Relaxed structures: Sr2Zn7Al

In Sr2Zn7Al, one Sr atom in 6 was replaced by Na, Ca or Ba. All runs used one cell of 30 atoms, in which the atoms and the lattice relaxed.

Sr2Zn7Al (C222), relaxed in PBEsol:
{"group": "C222", "cell": {"a": 6.039, "b": 6.057, "c": 10.722}, "sites": [["Al", "2d", 0, 0, 0.5], ["Sr", "4k", 0.25, 0.25, 0.2471], ["Zn", "2a", 0, 0, 0], ["Zn", "2b", 0, 0.5, 0], ["Zn", "2c", 0, 0.5, 0.5], ["Zn", "4k", 0.25, 0.25, 0.6345], ["Zn", "4k", 0.25, 0.25, 0.8719]]}

Sr2Zn7Al (C222), relaxed in r2SCAN:
{"group": "C222", "cell": {"a": 6.105, "b": 6.118, "c": 10.774}, "sites": [["Al", "2d", 0, 0, 0.5], ["Sr", "4k", 0.25, 0.25, 0.2468], ["Zn", "2a", 0, 0, 0], ["Zn", "2b", 0, 0.5, 0], ["Zn", "2c", 0, 0.5, 0.5], ["Zn", "4k", 0.25, 0.25, 0.6333], ["Zn", "4k", 0.25, 0.25, 0.8739]]}

Sr2Zn7Al (C222), relaxed in HSE06:
{"group": "C222", "cell": {"a": 6.183, "b": 6.188, "c": 10.979}, "sites": [["Al", "2d", 0, 0, 0.5], ["Sr", "4k", 0.25, 0.25, 0.2491], ["Zn", "2a", 0, 0, 0], ["Zn", "2b", 0, 0.5, 0], ["Zn", "2c", 0, 0.5, 0.5], ["Zn", "4k", 0.25, 0.25, 0.633], ["Zn", "4k", 0.25, 0.25, 0.8713]]}

Sr2Zn7Al (C222), relaxed in HSE03:
{"group": "C222", "cell": {"a": 6.191, "b": 6.197, "c": 10.984}, "sites": [["Al", "2d", 0, 0, 0.5], ["Sr", "4k", 0.25, 0.25, 0.2492], ["Zn", "2a", 0, 0, 0], ["Zn", "2b", 0, 0.5, 0], ["Zn", "2c", 0, 0.5, 0.5], ["Zn", "4k", 0.25, 0.25, 0.6328], ["Zn", "4k", 0.25, 0.25, 0.8709]]}

Na substituting for Sr in Sr2Zn7Al (C222), 1 in 6, relaxed in PBEsol:
30
Lattice="4.229 4.2228 0 -4.2952 8.5117 0 0 0 10.7569" pbc="T T T"
Zn -0.009 0.045 0.006
Zn 2.072 2.12 0.001
Zn -0.013 4.2 0.006
Zn 2.134 6.347 0.001
Zn -2.159 6.378 0.018
Zn -0.044 8.49 0.021
Zn -2.129 4.239 1.398
Zn 2.103 4.234 1.417
Zn -2.189 8.517 1.398
Na -0.011 2.122 2.672
Sr -0.031 6.365 2.653
Sr -0.058 10.614 2.653
Zn 2.103 4.234 3.913
Zn -2.142 4.254 3.915
Zn -2.175 8.503 3.915
Al -0.027 4.25 5.361
Zn -2.159 6.378 5.377
Zn 2.082 6.359 5.377
Al -4.291 8.507 5.361
Al -0.044 8.49 5.369
Zn -2.17 10.621 5.377
Zn -0.011 2.122 6.797
Zn -0.049 6.37 6.84
Zn -0.039 10.609 6.84
Sr 2.103 4.234 8.075
Sr -2.166 8.501 8.1
Sr 2.077 8.479 8.1
Zn -0.011 2.122 9.321
Zn -0.029 6.36 9.399
Zn -0.059 10.619 9.399

Na substituting for Sr in Sr2Zn7Al (C222), 1 in 6, relaxed in r2SCAN:
30
Lattice="4.2742 4.2694 0 -4.3358 8.6003 0 0 0 10.7953" pbc="T T T"
Zn -0.012 0.06 0.011
Zn 2.08 2.146 0.008
Zn -0.008 4.23 0.011
Zn -2.178 6.445 0.019
Zn 2.173 6.413 0.008
Zn -0.041 8.58 0.021
Zn -2.148 4.282 1.387
Zn 2.127 4.28 1.412
Zn -2.208 8.608 1.387
Na -0.01 2.145 2.686
Sr -0.027 6.43 2.659
Sr -0.055 10.729 2.659
Zn -2.163 4.3 3.939
Zn 2.127 4.28 3.938
Zn -2.193 8.59 3.939
Al -0.026 4.289 5.374
Zn -2.178 6.445 5.396
Zn 2.109 6.429 5.39
Al -4.33 8.601 5.374
Al -0.041 8.58 5.389
Zn -2.191 10.731 5.39
Zn -0.01 2.145 6.805
Zn -0.045 6.435 6.846
Zn -0.037 10.724 6.846
Sr 2.127 4.28 8.104
Sr -2.183 8.589 8.131
Sr 2.101 8.571 8.131
Zn -0.01 2.145 9.361
Zn -0.022 6.423 9.46
Zn -0.06 10.737 9.46

Na substituting for Sr in Sr2Zn7Al (C222), 1 in 6, relaxed in HSE06:
30
Lattice="4.3309 4.3195 0 -4.3959 8.7039 0 0 0 11.0101" pbc="T T T"
Zn -0.011 0.049 0.005
Zn -0.011 4.292 0.005
Zn -2.209 6.523 0.02
Zn -0.043 8.682 0.026
Zn -2.175 4.332 1.439
Zn -2.242 8.713 1.439
Zn 2.155 4.33 1.466
Sr -0.033 6.511 2.734
Sr -0.054 10.853 2.734
Na -0.011 2.171 2.766
Zn 2.155 4.33 4.026
Zn -2.193 4.355 4.023
Zn -2.225 8.69 4.023
Al -0.03 4.353 5.484
Zn -2.209 6.523 5.506
Zn 2.128 6.509 5.504
Al -4.388 8.692 5.484
Al -0.043 8.682 5.494
Zn -2.214 10.855 5.504
Zn -0.011 2.171 6.929
Zn -0.053 6.518 6.984
Zn -0.034 10.847 6.984
Sr 2.155 4.33 8.243
Sr -2.216 8.693 8.271
Sr 2.13 8.672 8.271
Zn -0.011 2.171 9.529
Zn -0.032 6.507 9.617
Zn -0.055 10.857 9.617
Zn 2.12 2.17 11.008
Zn 2.189 6.49 11.008

Na substituting for Sr in Sr2Zn7Al (C222), 1 in 6, relaxed in HSE03:
30
Lattice="4.3373 4.3263 0 -4.4012 8.7164 0 0 0 11.0091" pbc="T T T"
Zn -0.014 0.049 0.005
Zn -0.007 4.298 0.005
Zn -2.211 6.532 0.019
Zn -0.043 8.695 0.025
Zn -2.177 4.338 1.438
Zn -2.246 8.726 1.438
Zn 2.158 4.337 1.469
Sr -0.032 6.521 2.733
Sr -0.053 10.869 2.733
Na -0.011 2.174 2.765
Zn 2.158 4.337 4.029
Zn -2.195 4.361 4.022
Zn -2.227 8.702 4.022
Al -0.03 4.36 5.485
Zn -2.211 6.532 5.506
Zn 2.131 6.52 5.504
Al -4.392 8.704 5.485
Al -0.043 8.695 5.494
Zn -2.216 10.87 5.504
Zn -0.011 2.174 6.928
Zn -0.052 6.528 6.984
Zn -0.033 10.862 6.984
Sr 2.158 4.337 8.241
Sr -2.22 8.706 8.271
Sr 2.134 8.684 8.271
Zn -0.011 2.174 9.526
Zn -0.03 6.516 9.614
Zn -0.055 10.874 9.614
Zn 2.123 2.177 11.007
Zn 2.193 6.497 11.007

Ca substituting for Sr in Sr2Zn7Al (C222), 1 in 6, relaxed in PBEsol:
30
Lattice="4.241 4.2419 0 -4.2748 8.5175 0 0 0 10.717" pbc="T T T"
Zn 2.065 2.159 0.016
Zn 0.025 4.197 0.017
Zn 4.204 4.298 0.017
Zn 2.165 6.336 0.016
Zn -2.143 6.385 0.016
Zn -0.023 8.506 0.014
Zn -2.109 4.228 1.37
Zn 2.115 4.248 1.436
Zn -2.177 8.542 1.37
Sr -0.015 6.376 2.635
Sr -0.03 10.637 2.635
Ca -0.006 2.127 2.679
Zn -2.129 4.244 3.89
Zn 2.115 4.248 3.917
Zn -2.157 8.527 3.89
Al -0.019 4.253 5.343
Zn -2.143 6.385 5.342
Zn 2.11 6.377 5.342
Al -4.267 8.518 5.343
Al -0.023 8.506 5.344
Zn -2.155 10.635 5.342
Zn -0.006 2.127 6.777
Zn -0.019 6.382 6.808
Zn -0.026 10.631 6.808
Sr 2.115 4.248 8.041
Sr -2.145 8.509 8.08
Sr 2.1 8.503 8.08
Zn -0.006 2.127 9.284
Zn 0.004 6.358 9.376
Zn -0.049 10.655 9.376

Ca substituting for Sr in Sr2Zn7Al (C222), 1 in 6, relaxed in r2SCAN:
30
Lattice="4.2879 4.2888 0 -4.3168 8.6065 0 0 0 10.7576" pbc="T T T"
Zn 2.079 2.185 0.02
Zn 0.03 4.233 0.02
Zn 4.248 4.354 0.02
Zn 2.199 6.403 0.02
Zn -2.163 6.452 0.017
Zn -0.019 8.597 0.015
Zn -2.128 4.271 1.354
Zn 2.139 4.294 1.428
Zn -2.198 8.634 1.354
Sr -0.011 6.443 2.641
Sr -0.027 10.751 2.641
Ca -0.005 2.149 2.687
Zn -2.15 4.288 3.914
Zn 2.139 4.294 3.942
Zn -2.176 8.617 3.914
Zn 2.139 2.141 5.359
Al -0.018 4.294 5.36
Zn 2.14 6.446 5.359
Zn -2.163 6.452 5.361
Al -4.308 8.611 5.36
Al -0.019 8.597 5.364
Zn -0.005 2.149 6.792
Zn -0.014 6.448 6.817
Zn -0.024 10.746 6.817
Sr 2.139 4.294 8.074
Sr -2.164 8.598 8.115
Sr 2.125 8.596 8.115
Zn -0.005 2.149 9.332
Zn 0.01 6.422 9.441
Zn -0.049 10.772 9.441

Ca substituting for Sr in Sr2Zn7Al (C222), 1 in 6, relaxed in HSE06:
30
Lattice="4.3396 4.34 0 -4.3759 8.7163 0 0 0 10.9609" pbc="T T T"
Zn 2.093 2.223 0.016
Zn 0.041 4.276 0.019
Zn 4.287 4.416 0.019
Zn -2.194 6.534 0.016
Zn 2.234 6.469 0.016
Zn -0.024 8.704 0.016
Zn -2.153 4.321 1.397
Zn -2.235 8.747 1.397
Zn 2.164 4.346 1.498
Sr -0.014 6.523 2.71
Sr -0.035 10.885 2.71
Ca -0.006 2.176 2.776
Zn 2.164 4.346 4.043
Zn -2.202 8.716 3.984
Zn 2.153 8.693 3.984
Al -0.033 4.362 5.463
Zn -2.194 6.534 5.465
Zn 2.149 6.54 5.462
Al -4.355 8.707 5.463
Al -0.024 8.704 5.466
Zn -2.198 10.869 5.462
Zn -0.006 2.176 6.898
Zn -0.025 6.534 6.952
Zn -0.024 10.874 6.952
Sr 2.164 4.346 8.191
Sr -2.196 8.708 8.248
Sr 2.148 8.701 8.248
Zn -0.006 2.176 9.466
Zn 0.009 6.499 9.597
Zn -0.058 10.91 9.597

Ca substituting for Sr in Sr2Zn7Al (C222), 1 in 6, relaxed in HSE03:
30
Lattice="4.3464 4.3472 0 -4.3788 8.7269 0 0 0 10.9619" pbc="T T T"
Zn 2.101 2.222 0.016
Zn 0.038 4.286 0.019
Zn 4.298 4.42 0.019
Zn -2.195 6.542 0.016
Zn 2.235 6.484 0.016
Zn -0.022 8.716 0.015
Zn -2.156 4.329 1.402
Zn -2.234 8.756 1.402
Zn 2.168 4.353 1.494
Sr -0.012 6.533 2.712
Sr -0.031 10.9 2.712
Ca -0.005 2.179 2.774
Zn 2.168 4.353 4.04
Zn -2.203 8.728 3.987
Zn 2.16 8.704 3.987
Al -0.03 4.366 5.463
Zn -2.195 6.542 5.466
Zn 2.156 6.547 5.463
Al -4.36 8.719 5.463
Al -0.022 8.716 5.466
Zn -2.199 10.885 5.463
Zn -0.005 2.179 6.901
Zn -0.022 6.542 6.95
Zn -0.021 10.89 6.95
Sr 2.168 4.353 8.194
Sr -2.196 8.719 8.248
Sr 2.153 8.714 8.248
Zn -0.005 2.179 9.471
Zn 0.01 6.509 9.593
Zn -0.053 10.923 9.593

Ba substituting for Sr in Sr2Zn7Al (C222), 1 in 6, relaxed in PBEsol:
30
Lattice="4.2741 4.2719 0 -4.3655 8.6351 0 0 0 10.7309" pbc="T T T"
Zn 2.122 4.287 1.172
Zn -2.144 8.551 1.433
Zn 2.022 8.658 1.433
Ba -0.015 2.151 2.542
Sr -0.043 6.45 2.704
Sr -0.079 10.759 2.704
Zn 2.122 4.287 3.864
Zn -2.167 4.308 3.989
Zn -2.229 8.63 3.989
Zn 2.085 2.18 5.39
Al 0.026 4.242 5.385
Al 4.218 4.332 5.385
Zn 2.159 6.394 5.39
Zn -2.198 6.469 5.382
Al -0.061 8.605 5.381
Zn -0.017 6.424 6.757
Zn -0.104 10.785 6.757
Zn -0.015 2.151 6.924
Sr -2.177 4.314 8.032
Sr -2.219 8.624 8.032
Sr 2.122 4.287 8.189
Zn -0.105 6.517 9.266
Zn -0.017 10.692 9.266
Zn -0.015 2.151 9.532
Zn -0.158 4.445 10.706
Zn -2.198 6.469 10.714
Zn 1.966 6.567 10.707
Zn -4.238 8.493 10.706
Zn -0.061 8.605 10.717
Zn -2.088 10.642 10.707

Ba substituting for Sr in Sr2Zn7Al (C222), 1 in 6, relaxed in r2SCAN:
30
Lattice="4.3268 4.3238 0 -4.3974 8.7182 0 0 0 10.8056" pbc="T T T"
Zn 2.152 4.336 1.158
Zn -2.155 8.639 1.41
Zn 2.061 8.75 1.41
Ba -0.012 2.174 2.576
Sr -0.03 6.516 2.712
Sr -0.064 10.874 2.712
Zn 2.152 4.336 3.951
Zn -2.195 4.361 4.021
Zn -2.226 8.705 4.021
Zn 2.124 2.19 5.434
Al 0.012 4.306 5.428
Al 4.291 4.365 5.428
Zn -2.21 6.533 5.422
Zn 2.179 6.481 5.434
Al -0.047 8.695 5.421
Zn -0.015 6.501 6.808
Zn -0.079 10.889 6.808
Zn -0.012 2.174 6.934
Sr -2.195 4.357 8.098
Sr -2.226 8.708 8.098
Sr 2.152 4.336 8.23
Zn -0.091 6.581 9.358
Zn -0.003 10.809 9.358
Zn -0.012 2.174 9.594
Zn -0.147 4.481 10.775
Zn -2.21 6.533 10.786
Zn 2.009 6.633 10.776
Zn -4.274 8.585 10.775
Zn -0.047 8.695 10.79
Zn -2.103 10.757 10.776

Ba substituting for Sr in Sr2Zn7Al (C222), 1 in 6, relaxed in HSE06:
30
Lattice="4.3676 4.363 0 -4.4773 8.8356 0 0 0 10.9977" pbc="T T T"
Zn 2.165 4.381 1.172
Zn -2.192 8.735 1.491
Zn 2.045 8.864 1.491
Ba -0.018 2.2 2.607
Sr -0.051 6.595 2.803
Sr -0.095 11.003 2.803
Zn 2.165 4.381 3.965
Zn -2.214 4.394 4.115
Zn -2.3 8.841 4.115
Zn 2.102 2.246 5.525
Al 0.033 4.316 5.52
Al 4.298 4.446 5.52
Zn 2.229 6.517 5.525
Zn -2.257 6.618 5.514
Al -0.073 8.799 5.515
Zn -0.012 6.558 6.894
Zn -0.135 11.04 6.894
Zn -0.018 2.2 7.112
Sr -2.232 4.414 8.201
Sr -2.281 8.821 8.201
Sr 2.165 4.381 8.384
Zn -0.126 6.676 9.469
Zn -0.02 10.922 9.469
Zn -0.018 2.2 9.798
Zn -0.195 4.573 10.972
Zn -2.257 6.618 10.978
Zn 1.975 6.741 10.973
Zn -4.319 8.662 10.972
Zn -0.073 8.799 10.983
Zn -2.121 10.857 10.973

Ba substituting for Sr in Sr2Zn7Al (C222), 1 in 6, relaxed in HSE03:
30
Lattice="4.3776 4.3738 0 -4.47 8.84 0 0 0 11.0027" pbc="T T T"
Zn 2.173 4.389 1.19
Zn -2.187 8.747 1.488
Zn 2.064 8.871 1.488
Ba -0.015 2.202 2.616
Sr -0.043 6.603 2.801
Sr -0.08 11.015 2.801
Zn 2.173 4.389 3.975
Zn -2.214 4.4 4.113
Zn -2.286 8.844 4.113
Zn 2.114 2.245 5.527
Al 0.034 4.329 5.522
Al 4.313 4.449 5.522
Zn 2.232 6.533 5.527
Zn -2.25 6.622 5.516
Al -0.062 8.809 5.517
Zn -0.008 6.57 6.902
Zn -0.115 11.048 6.902
Zn -0.015 2.202 7.104
Sr -2.23 4.417 8.209
Sr -2.271 8.828 8.209
Sr 2.173 4.389 8.381
Zn -0.112 6.678 9.479
Zn -0.011 10.941 9.479
Zn -0.015 2.202 9.786
Zn -0.18 4.568 10.978
Zn -2.25 6.622 10.983
Zn 1.995 6.742 10.979
Zn -4.321 8.676 10.978
Zn -0.062 8.809 10.988
Zn -2.118 10.877 10.979
